Computed properties of Cu2SeBr (R3m)

The starting structure is that of AgSe (F-43m), with half of the Se replaced by Br and Ag replaced by Cu in one ordered arrangement.

The geometry is from PBEsol (VASP, 500 eV cutoff) under symmetry constraints. Values from the machine-learned potential MACE-MPA-0 follow a separate relaxation.

Computing times, on virtual CPUs of a shared server
Method | k-points | One run
PBEsol (VASP) | 12×12×12 | not given
rSCAN (GPAW) | 12×12×12 | 9.2 min on 8 CPUs
MACE-MPA-0 | n/a | under 1 s on 1 CPU
One run is the wall time to compute the 4-atom cell from scratch, at fixed geometry with those k-points, plus any analysis of its bands, orbitals and charges, which differs between methods.

The density of states is a broadened average over interpolated bands, and can be 20% or more from the value at the Fermi level itself. The formation energy's elemental references include the Br2 molecule. The Fermi velocity is from interpolated bands, which at times puts it 10 to 20% too low.

data_Cu2SeBr
_symmetry_space_group_name_H-M 'R3m'
_symmetry_Int_Tables_number 160
_cell_length_a 3.853
_cell_length_b 3.853
_cell_length_c 19.545
_cell_angle_alpha 90
_cell_angle_beta 90
_cell_angle_gamma 120
loop_
_atom_site_label
_atom_site_fract_x
_atom_site_fract_y
_atom_site_fract_z
Cu1 0 0 0.9919
Cu2 0 0 0.5063
Se1 0 0 0.8746
Br1 0 0 0.3772

At 0 K, MACE-MPA-0 finds no imaginary vibration in a supercell of 16 atoms.

Formation energy (eV/atom): PBEsol gives −0.242, MACE-MPA-0 gives −0.280
Volume per atom (Å³): PBEsol gives 20.94, MACE-MPA-0 gives 22.64
Bulk modulus (GPa): MACE-MPA-0 gives 42
Density of states at E_F (states/eV per atom): PBEsol gives 0.51
Mean Fermi velocity (10⁵ m/s): PBEsol gives 3.9

It has no band gap in PBEsol.